Relaxed structures: Ga2SeS

A uniaxial stress strained Ga2SeS along [1-100]. Positive strain is tensile. The atoms and the rest of the lattice relaxed, so that the only stress is the imposed one.

Ga2SeS (P3m1), relaxed in r2SCAN+D3(BJ) (our DFT code):
{"group": "P3m1", "cell": {"a": 3.668, "c": 15.785}, "sites": [["Ga", "1a", 0, 0, 0.4149], ["Ga", "1a", 0, 0, 0.569], ["Ga", "1b", "1/3", "2/3", 0.0851], ["Ga", "1b", "1/3", "2/3", 0.931], ["S", "1a", 0, 0, 0.15], ["S", "1c", "2/3", "1/3", 0.35], ["Se", "1a", 0, 0, 0.8554], ["Se", "1c", "2/3", "1/3", 0.6446]]}

Ga2SeS (P3m1), relaxed in rVV10 (our DFT code):
{"group": "P3m1", "cell": {"a": 3.751, "c": 15.729}, "sites": [["Ga", "1a", 0, 0, 0.4129], ["Ga", "1a", 0, 0, 0.5705], ["Ga", "1b", "1/3", "2/3", 0.0871], ["Ga", "1b", "1/3", "2/3", 0.9295], ["S", "1a", 0, 0, 0.1532], ["S", "1c", "2/3", "1/3", 0.3468], ["Se", "1a", 0, 0, 0.852], ["Se", "1c", "2/3", "1/3", 0.6481]]}

Ga2SeS (P3m1), relaxed in LDA (GPAW):
{"group": "P3m1", "cell": {"a": 3.643, "c": 15.392}, "sites": [["Ga", "1a", 0, 0, 0.4135], ["Ga", "1a", 0, 0, 0.5704], ["Ga", "1b", "1/3", "2/3", 0.0865], ["Ga", "1b", "1/3", "2/3", 0.9295], ["S", "1a", 0, 0, 0.1546], ["S", "1c", "2/3", "1/3", 0.3454], ["Se", "1a", 0, 0, 0.851], ["Se", "1c", "2/3", "1/3", 0.6491]]}

Ga2SeS (P3m1), relaxed in vdW-DF2 (VASP):
{"group": "P3m1", "cell": {"a": 3.853, "c": 16.232}, "sites": [["Ga", "1a", 0, 0, 0.4133], ["Ga", "1a", 0, 0, 0.5691], ["Ga", "1b", "1/3", "2/3", 0.0867], ["Ga", "1b", "1/3", "2/3", 0.9309], ["S", "1a", 0, 0, 0.1505], ["S", "1c", "2/3", "1/3", 0.3495], ["Se", "1a", 0, 0, 0.8557], ["Se", "1c", "2/3", "1/3", 0.6444]]}

Ga2SeS (P3m1), relaxed in r2SCAN+D4 (our DFT code):
{"group": "P3m1", "cell": {"a": 3.67, "c": 15.834}, "sites": [["Ga", "1a", 0, 0, 0.415], ["Ga", "1a", 0, 0, 0.5687], ["Ga", "1b", "1/3", "2/3", 0.085], ["Ga", "1b", "1/3", "2/3", 0.9313], ["S", "1a", 0, 0, 0.1497], ["S", "1c", "2/3", "1/3", 0.3503], ["Se", "1a", 0, 0, 0.856], ["Se", "1c", "2/3", "1/3", 0.6441]]}

Ga2SeS (P3m1), relaxed in HSE06+D3(BJ) (our DFT code):
{"group": "P3m1", "cell": {"a": 3.645, "c": 15.41}, "sites": [["Ga", "1a", 0, 0, 0.4136], ["Ga", "1a", 0, 0, 0.5715], ["Ga", "1b", "1/3", "2/3", 0.0864], ["Ga", "1b", "1/3", "2/3", 0.9285], ["S", "1a", 0, 0, 0.1529], ["S", "1c", "2/3", "1/3", 0.3471], ["Se", "1a", 0, 0, 0.8509], ["Se", "1c", "2/3", "1/3", 0.6492]]}

Ga2SeS (P3m1), +0.5% uniaxial strain along [1-100], relaxed in r2SCAN+D3(BJ) (our DFT code):
{"group": "Cm", "cell": {"a": 6.385, "b": 3.664, "c": 15.767, "beta": 90.0}, "sites": [["Ga", "2a", 0.168, 0.5, 0.9148], ["Ga", "2a", 0.1683, 0.5, 0.0691], ["Ga", "2a", 0.499, 0.5, 0.5852], ["Ga", "2a", 0.4993, 0.5, 0.4309], ["S", "2a", 0.0008, 0, 0.85], ["S", "2a", 0.3319, 0, 0.65], ["Se", "2a", 0.0009, 0, 0.1445], ["Se", "2a", 0.3319, 0, 0.3554]]}

Ga2SeS (P3m1), +0.5% uniaxial strain along [1-100], relaxed in rVV10 (our DFT code):
{"group": "Cm", "cell": {"a": 6.529, "b": 3.747, "c": 15.712, "beta": 90.0}, "sites": [["Ga", "2a", 0.1673, 0.5, 0.0872], ["Ga", "2a", 0.1676, 0.5, 0.9294], ["Ga", "2a", 0.4996, 0.5, 0.4128], ["Ga", "2a", 0.5, 0.5, 0.5706], ["S", "2a", 0.0002, 0, 0.1531], ["S", "2a", 0.3325, 0, 0.3468], ["Se", "2a", 0.0002, 0, 0.8521], ["Se", "2a", 0.3326, 0, 0.648]]}

Ga2SeS (P3m1), +0.5% uniaxial strain along [1-100], relaxed in LDA (GPAW):
{"group": "Cm", "cell": {"a": 6.34, "b": 3.638, "c": 15.368, "beta": 90.0}, "sites": [["Ga", "2a", 0.0001, 0, 0.5705], ["Ga", "2a", 0.1673, 0.5, 0.0866], ["Ga", "2a", 0.1675, 0.5, 0.9294], ["Ga", "2a", 0.4998, 0.5, 0.4134], ["S", "2a", 0, 0, 0.1546], ["S", "2a", 0.3325, 0, 0.3454], ["Se", "2a", 0.0001, 0, 0.851], ["Se", "2a", 0.3327, 0, 0.6491]]}

Ga2SeS (P3m1), +0.5% uniaxial strain along [1-100], relaxed in r2SCAN+D4 (our DFT code):
{"group": "Cm", "cell": {"a": 6.388, "b": 3.666, "c": 15.815, "beta": 90.0}, "sites": [["Ga", "2a", 0.168, 0.5, 0.9149], ["Ga", "2a", 0.1683, 0.5, 0.0688], ["Ga", "2a", 0.499, 0.5, 0.5851], ["Ga", "2a", 0.4992, 0.5, 0.4312], ["S", "2a", 0.0008, 0, 0.8503], ["S", "2a", 0.3318, 0, 0.6497], ["Se", "2a", 0.0009, 0, 0.144], ["Se", "2a", 0.3319, 0, 0.356]]}

Ga2SeS (P3m1), +0.5% uniaxial strain along [1-100], relaxed in HSE06+D3(BJ) (our DFT code):
{"group": "Cm", "cell": {"a": 6.345, "b": 3.641, "c": 15.392, "beta": 90.0}, "sites": [["Ga", "2a", 0.1677, 0.5, 0.9135], ["Ga", "2a", 0.168, 0.5, 0.0716], ["Ga", "2a", 0.4993, 0.5, 0.5865], ["Ga", "2a", 0.4996, 0.5, 0.4284], ["S", "2a", 0.0005, 0, 0.8471], ["S", "2a", 0.3321, 0, 0.6529], ["Se", "2a", 0.0006, 0, 0.1491], ["Se", "2a", 0.3322, 0, 0.3509]]}

Ga2SeS (P3m1), +1% uniaxial strain along [1-100], relaxed in r2SCAN+D3(BJ) (our DFT code):
{"group": "Cm", "cell": {"a": 6.417, "b": 3.659, "c": 15.745, "beta": 90.01}, "sites": [["Ga", "2a", 0.1696, 0.5, 0.9147], ["Ga", "2a", 0.1703, 0.5, 0.0692], ["Ga", "2a", 0.4977, 0.5, 0.5853], ["Ga", "2a", 0.4982, 0.5, 0.4308], ["S", "2a", 0.0019, 0, 0.85], ["S", "2a", 0.3301, 0, 0.65], ["Se", "2a", 0.0023, 0, 0.1446], ["Se", "2a", 0.3301, 0, 0.3554]]}

Ga2SeS (P3m1), +1% uniaxial strain along [1-100], relaxed in rVV10 (our DFT code):
{"group": "Cm", "cell": {"a": 6.562, "b": 3.743, "c": 15.69, "beta": 90.0}, "sites": [["Ga", "2a", 0.1682, 0.5, 0.9127], ["Ga", "2a", 0.1688, 0.5, 0.0707], ["Ga", "2a", 0.4989, 0.5, 0.5873], ["Ga", "2a", 0.4995, 0.5, 0.4293], ["S", "2a", 0.0008, 0, 0.8469], ["S", "2a", 0.3314, 0, 0.6532], ["Se", "2a", 0.0009, 0, 0.148], ["Se", "2a", 0.3315, 0, 0.352]]}

Ga2SeS (P3m1), +1% uniaxial strain along [1-100], relaxed in LDA (GPAW):
{"group": "Cm", "cell": {"a": 6.372, "b": 3.634, "c": 15.341, "beta": 90.0}, "sites": [["Ga", "2a", 0.1687, 0.5, 0.0868], ["Ga", "2a", 0.1692, 0.5, 0.9293], ["Ga", "2a", 0.4987, 0.5, 0.4132], ["Ga", "2a", 0.4993, 0.5, 0.5706], ["S", "2a", 0.0009, 0, 0.1546], ["S", "2a", 0.331, 0, 0.3454], ["Se", "2a", 0.0011, 0, 0.8509], ["Se", "2a", 0.3312, 0, 0.6491]]}

Ga2SeS (P3m1), +1% uniaxial strain along [1-100], relaxed in r2SCAN+D4 (our DFT code):
{"group": "Cm", "cell": {"a": 6.42, "b": 3.661, "c": 15.793, "beta": 90.01}, "sites": [["Ga", "2a", 0.1695, 0.5, 0.9148], ["Ga", "2a", 0.1702, 0.5, 0.0689], ["Ga", "2a", 0.4977, 0.5, 0.5852], ["Ga", "2a", 0.4982, 0.5, 0.4311], ["S", "2a", 0.0018, 0, 0.8503], ["S", "2a", 0.3301, 0, 0.6497], ["Se", "2a", 0.0022, 0, 0.144], ["Se", "2a", 0.3302, 0, 0.356]]}

Ga2SeS (P3m1), +1% uniaxial strain along [1-100], relaxed in HSE06+D3(BJ) (our DFT code):
{"group": "Cm", "cell": {"a": 6.376, "b": 3.637, "c": 15.377, "beta": 90.0}, "sites": [["Ga", "2a", 0.1684, 0.5, 0.0865], ["Ga", "2a", 0.169, 0.5, 0.9283], ["Ga", "2a", 0.4989, 0.5, 0.4134], ["Ga", "2a", 0.4995, 0.5, 0.5717], ["S", "2a", 0.0007, 0, 0.1528], ["S", "2a", 0.3311, 0, 0.3472], ["Se", "2a", 0.0009, 0, 0.851], ["Se", "2a", 0.3314, 0, 0.6491]]}

Ga2SeS (P3m1), +1.5% uniaxial strain along [1-100], relaxed in r2SCAN+D3(BJ) (our DFT code):
{"group": "Cm", "cell": {"a": 6.449, "b": 3.655, "c": 15.726, "beta": 90.01}, "sites": [["Ga", "2a", 0.1705, 0.5, 0.9146], ["Ga", "2a", 0.1714, 0.5, 0.0693], ["Ga", "2a", 0.497, 0.5, 0.5854], ["Ga", "2a", 0.4978, 0.5, 0.4307], ["S", "2a", 0.0024, 0, 0.85], ["S", "2a", 0.329, 0, 0.65], ["Se", "2a", 0.0028, 0, 0.1445], ["Se", "2a", 0.3291, 0, 0.3555]]}

Ga2SeS (P3m1), +1.5% uniaxial strain along [1-100], relaxed in rVV10 (our DFT code):
{"group": "Cm", "cell": {"a": 6.594, "b": 3.739, "c": 15.669, "beta": 90.0}, "sites": [["Ga", "2a", 0.169, 0.5, 0.9126], ["Ga", "2a", 0.1698, 0.5, 0.0708], ["Ga", "2a", 0.4983, 0.5, 0.5874], ["Ga", "2a", 0.4993, 0.5, 0.4292], ["S", "2a", 0.0011, 0, 0.8469], ["S", "2a", 0.3305, 0, 0.6531], ["Se", "2a", 0.0013, 0, 0.148], ["Se", "2a", 0.3307, 0, 0.352]]}

Ga2SeS (P3m1), +1.5% uniaxial strain along [1-100], relaxed in LDA (GPAW):
{"group": "Cm", "cell": {"a": 6.403, "b": 3.63, "c": 15.318, "beta": 90.0}, "sites": [["Ga", "2a", 0.1698, 0.5, 0.9131], ["Ga", "2a", 0.1705, 0.5, 0.0708], ["Ga", "2a", 0.498, 0.5, 0.5869], ["Ga", "2a", 0.4988, 0.5, 0.4292], ["S", "2a", 0.0015, 0, 0.8454], ["S", "2a", 0.3297, 0, 0.6546], ["Se", "2a", 0.0018, 0, 0.1491], ["Se", "2a", 0.33, 0, 0.3509]]}

Ga2SeS (P3m1), +1.5% uniaxial strain along [1-100], relaxed in vdW-DF2 (VASP):
{"group": "Cm", "cell": {"a": 6.775, "b": 3.841, "c": 16.173, "beta": 90.02}, "sites": [["Ga", "2a", 0.1701, 0.5, 0.913], ["Ga", "2a", 0.1713, 0.5, 0.0694], ["Ga", "2a", 0.4969, 0.5, 0.5871], ["Ga", "2a", 0.4977, 0.5, 0.4306], ["S", "2a", 0.0025, 0, 0.8496], ["S", "2a", 0.3294, 0, 0.6504], ["Se", "2a", 0.0029, 0, 0.1443], ["Se", "2a", 0.3292, 0, 0.3556]]}

Ga2SeS (P3m1), +1.5% uniaxial strain along [1-100], relaxed in r2SCAN+D4 (our DFT code):
{"group": "Cm", "cell": {"a": 6.452, "b": 3.657, "c": 15.773, "beta": 90.01}, "sites": [["Ga", "2a", 0.1704, 0.5, 0.9147], ["Ga", "2a", 0.1714, 0.5, 0.069], ["Ga", "2a", 0.4971, 0.5, 0.5853], ["Ga", "2a", 0.4978, 0.5, 0.431], ["S", "2a", 0.0023, 0, 0.8504], ["S", "2a", 0.329, 0, 0.6496], ["Se", "2a", 0.0028, 0, 0.144], ["Se", "2a", 0.3291, 0, 0.356]]}

Ga2SeS (P3m1), +1.5% uniaxial strain along [1-100], relaxed in HSE06+D3(BJ) (our DFT code):
{"group": "Cm", "cell": {"a": 6.408, "b": 3.633, "c": 15.358, "beta": 90.0}, "sites": [["Ga", "2a", 0.1696, 0.5, 0.9133], ["Ga", "2a", 0.1705, 0.5, 0.0718], ["Ga", "2a", 0.498, 0.5, 0.5867], ["Ga", "2a", 0.4989, 0.5, 0.4283], ["S", "2a", 0.0014, 0, 0.8473], ["S", "2a", 0.3298, 0, 0.6527], ["Se", "2a", 0.0018, 0, 0.149], ["Se", "2a", 0.33, 0, 0.351]]}

Ga2SeS (P3m1), +1.5% uniaxial strain along [1-100], other dimensions held, relaxed in r2SCAN+D3(BJ) (our DFT code):
{"group": "Cm", "cell": {"a": 6.449, "b": 3.668, "c": 15.783, "beta": 90.0}, "sites": [["Ga", "2a", 0.1692, 0.5, 0.9148], ["Ga", "2a", 0.1698, 0.5, 0.0691], ["Ga", "2a", 0.4982, 0.5, 0.5852], ["Ga", "2a", 0.4988, 0.5, 0.431], ["S", "2a", 0.0014, 0, 0.8506], ["S", "2a", 0.3304, 0, 0.6494], ["Se", "2a", 0.0016, 0, 0.1439], ["Se", "2a", 0.3306, 0, 0.3561]]}

Ga2SeS (P3m1), +1.5% uniaxial strain along [1-100], other dimensions held, relaxed in rVV10 (our DFT code):
{"group": "Cm", "cell": {"a": 6.594, "b": 3.751, "c": 15.729, "beta": 90.0}, "sites": [["Ga", "2a", 0.168, 0.5, 0.9128], ["Ga", "2a", 0.1688, 0.5, 0.0706], ["Ga", "2a", 0.4991, 0.5, 0.5872], ["Ga", "2a", 0.4999, 0.5, 0.4294], ["S", "2a", 0.0005, 0, 0.8474], ["S", "2a", 0.3314, 0, 0.6526], ["Se", "2a", 0.0006, 0, 0.1474], ["Se", "2a", 0.3317, 0, 0.3526]]}

Ga2SeS (P3m1), +1.5% uniaxial strain along [1-100], other dimensions held, relaxed in LDA (GPAW):
{"group": "Cm", "cell": {"a": 6.403, "b": 3.642, "c": 15.394, "beta": 90.0}, "sites": [["Ga", "2a", 0.1691, 0.5, 0.9134], ["Ga", "2a", 0.1697, 0.5, 0.0705], ["Ga", "2a", 0.4984, 0.5, 0.5866], ["Ga", "2a", 0.4991, 0.5, 0.4295], ["S", "2a", 0.0011, 0, 0.8462], ["S", "2a", 0.3304, 0, 0.6538], ["Se", "2a", 0.0014, 0, 0.1483], ["Se", "2a", 0.3307, 0, 0.3517]]}

Ga2SeS (P3m1), +1.5% uniaxial strain along [1-100], other dimensions held, relaxed in r2SCAN+D4 (our DFT code):
{"group": "Cm", "cell": {"a": 6.452, "b": 3.67, "c": 15.834, "beta": 90.0}, "sites": [["Ga", "2a", 0.1693, 0.5, 0.9149], ["Ga", "2a", 0.1699, 0.5, 0.0688], ["Ga", "2a", 0.498, 0.5, 0.5851], ["Ga", "2a", 0.4987, 0.5, 0.4313], ["S", "2a", 0.0016, 0, 0.851], ["S", "2a", 0.3303, 0, 0.649], ["Se", "2a", 0.0017, 0, 0.1433], ["Se", "2a", 0.3304, 0, 0.3567]]}

Ga2SeS (P3m1), +1.5% uniaxial strain along [1-100], other dimensions held, relaxed in HSE06+D3(BJ) (our DFT code):
{"group": "Cm", "cell": {"a": 6.408, "b": 3.645, "c": 15.41, "beta": 90.0}, "sites": [["Ga", "2a", 0.1695, 0.5, 0.9136], ["Ga", "2a", 0.1699, 0.5, 0.0716], ["Ga", "2a", 0.4981, 0.5, 0.5865], ["Ga", "2a", 0.4988, 0.5, 0.4284], ["S", "2a", 0.0015, 0, 0.8478], ["S", "2a", 0.3302, 0, 0.6522], ["Se", "2a", 0.0017, 0, 0.1484], ["Se", "2a", 0.3304, 0, 0.3515]]}
